Relaxed structures: HfZrS2Se2

One point defect at a time was put into HfZrS2Se2: S-on-Se antisite (next to 2 Hf and 1 Zr); Hf interstitial; H interstitial. The perfect cell has 24 atoms. Its lattice was held, and the atoms relaxed.

HfZrS2Se2 (Pm), relaxed in r2SCAN+D3(BJ) (VASP):
{"group": "Pm", "cell": {"a": 6.027, "b": 3.71, "c": 6.412, "beta": 90.07}, "sites": [["Hf", "1b", 0.9886, 0.5, 0.5002], ["S", "1a", 0.7592, 0, 0.3375], ["S", "1b", 0.7567, 0.5, 0.8288], ["Se", "1a", 0.2544, 0, 0.6649], ["Se", "1b", 0.2548, 0.5, 0.1687], ["Zr", "1a", 0.9862, 0, 0.9998]]}

A neutral S-on-Se antisite (next to 2 Hf and 1 Zr) in HfZrS2Se2 (Pm), 24-atom cell, relaxed in r2SCAN+D3(BJ) (VASP):
24
Lattice="0 -6.0199 6.4108 0 6.0334 6.4123 -7.4191 6.0267 0.0007" pbc="T T T"
S -5.566 4.568 1.103
Se -3.716 1.542 2.149
Se 0 1.541 2.153
Hf -1.857 -0.062 3.207
Hf -5.562 5.965 3.208
S -3.699 4.592 4.243
S 0 -1.439 4.257
Se -5.569 1.549 5.321
Se -1.852 1.549 5.338
Se -5.568 7.576 5.339
Zr -3.709 -0.072 6.411
Zr 0 -0.059 6.429
Zr -3.71 5.955 6.411
Zr 0 5.957 6.413
S -1.862 -1.458 7.501
S -5.557 4.569 7.502
S -1.853 4.575 7.514
S 0 1.374 8.563
Se -3.703 1.549 8.56
Hf -1.834 -0.04 9.604
Hf -5.586 5.986 9.605
S 0 -1.442 10.667
S -3.72 4.599 10.655
Se -1.85 1.556 11.733

A neutral S-on-Se antisite (next to 2 Hf and 1 Zr) in HfZrS2Se2 (Pm), 24-atom cell, relaxed in PBE+D3(BJ) (GPAW):
24
Lattice="0 -5.8933 6.3561 0 5.9011 6.3523 -7.3598 5.8972 -0.0019" pbc="T T T"
S -5.521 4.413 1.079
Se -3.682 1.569 2.123
Se 0 1.565 2.126
Hf -1.841 -0.068 3.179
Hf -5.519 5.829 3.177
S 0 -1.47 4.23
S -3.667 4.433 4.21
Se -5.524 1.571 5.285
Se -1.838 1.572 5.296
Se -5.521 7.469 5.294
Zr -3.678 -0.08 6.354
Zr 0 -0.059 6.37
Zr -3.681 5.817 6.352
Zr 0 5.816 6.352
S -1.846 -1.48 7.425
S -5.514 4.418 7.423
S -1.839 4.417 7.433
S 0 1.402 8.479
Se -3.678 1.573 8.477
Hf -1.821 -0.04 9.521
Hf -5.539 5.857 9.519
S 0 -1.471 10.576
S -3.693 4.437 10.564
Se -1.836 1.575 11.64

A neutral Hf interstitial in HfZrS2Se2 (Pm), 24-atom cell, relaxed in r2SCAN+D3(BJ) (VASP):
25
Lattice="0 -6.0199 6.4108 0 6.0334 6.4123 -7.4191 6.0267 0.0007" pbc="T T T"
S -5.562 4.55 1.113
Se -3.74 1.52 2.139
Se 0 1.536 2.206
Hf -1.963 -0.079 3.216
Hf -5.456 5.948 3.217
S 0 -1.47 4.28
S -3.679 4.563 4.252
Se -5.517 1.588 5.297
Se -1.902 1.583 5.299
Se -5.517 7.609 5.3
Hf 0 -2.96 6.406
Zr -3.693 -0.088 6.424
Zr 0 0.099 6.416
Zr -3.726 5.938 6.425
Zr 0 5.913 6.401
S -1.815 -1.538 7.499
S -5.604 4.489 7.5
S -1.857 4.557 7.524
Se -3.679 1.527 8.551
Se 0 1.606 8.612
Hf -1.807 -0.066 9.601
Hf -5.612 5.961 9.602
S 0 -1.483 10.638
S -3.74 4.57 10.664
Se -1.902 1.595 11.709

A neutral Hf interstitial in HfZrS2Se2 (Pm), 24-atom cell, relaxed in PBE+D3(BJ) (GPAW):
25
Lattice="0 -5.8933 6.3561 0 5.9011 6.3523 -7.3598 5.8972 -0.0019" pbc="T T T"
S -5.515 4.391 1.086
Se -3.707 1.555 2.112
Se 0 1.534 2.211
Hf -1.953 -0.083 3.187
Hf -5.407 5.814 3.185
S 0 -1.466 4.229
S -3.649 4.396 4.225
Se -5.443 1.583 5.243
Se -1.892 1.611 5.26
Se -5.468 7.508 5.258
Hf 0 -2.911 6.348
Zr 0 5.756 6.336
Zr -3.663 -0.093 6.368
Zr 0 0.128 6.362
Zr -3.696 5.804 6.366
S -1.82 -1.532 7.43
S -5.54 4.365 7.428
S -1.845 4.395 7.441
Se -3.653 1.558 8.466
Se 0 1.639 8.539
Hf -1.797 -0.072 9.516
Hf -5.563 5.825 9.514
S 0 -1.526 10.547
S -3.711 4.4 10.579
Se -1.917 1.587 11.597

A neutral H interstitial in HfZrS2Se2 (Pm), 24-atom cell, relaxed in r2SCAN+D3(BJ) (VASP):
25
Lattice="0 -6.0199 6.4108 0 6.0334 6.4123 -7.4191 6.0267 0.0007" pbc="T T T"
S -5.495 4.554 1.05
Se -3.653 1.533 2.1
Se -7.357 7.56 2.101
Hf -5.48 5.967 3.142
Hf -1.795 -0.07 3.17
S -7.342 4.59 4.2
S -3.629 4.588 4.188
Se -1.795 1.536 5.283
Se -5.556 1.587 5.261
Se -5.453 7.614 5.262
Zr -3.76 0.007 6.295
Zr -7.25 6.033 6.295
Zr -3.64 5.922 6.384
Zr -7.37 11.948 6.385
S -1.795 -1.388 7.457
S -1.795 4.535 7.481
S -5.515 4.561 7.461
H -1.795 -2.736 7.575
Se -3.639 1.546 8.501
Se -7.371 7.572 8.502
Hf -5.53 5.974 9.553
Hf -1.795 0.026 9.67
S -7.381 4.595 10.6
S -3.668 4.597 10.611
Se -1.795 1.586 11.738

A neutral H interstitial in HfZrS2Se2 (Pm), 24-atom cell, relaxed in PBE+D3(BJ) (GPAW):
25
Lattice="0 -5.8933 6.3561 0 5.9011 6.3523 -7.3598 5.8972 -0.0019" pbc="T T T"
S -5.45 4.404 1.023
Se -3.626 1.561 2.077
Se -7.296 7.458 2.075
Hf -1.781 -0.071 3.141
Hf -5.436 5.835 3.112
S -7.283 4.433 4.17
S -3.598 4.429 4.154
Se -5.516 1.608 5.221
Se -1.781 1.562 5.247
Se -5.406 7.506 5.219
Zr -3.729 0.005 6.24
Zr -7.193 5.902 6.238
Zr -3.61 5.79 6.322
Zr -7.312 11.687 6.32
S -1.781 -1.39 7.378
S -5.472 4.408 7.378
S -1.781 4.384 7.4
H -1.781 -2.753 7.521
Se -3.613 1.576 8.419
Se -7.309 7.473 8.417
Hf -5.486 5.839 9.466
Hf -1.781 0.023 9.575
S -7.324 4.432 10.508
S -3.639 4.437 10.524
Se -1.781 1.605 11.641
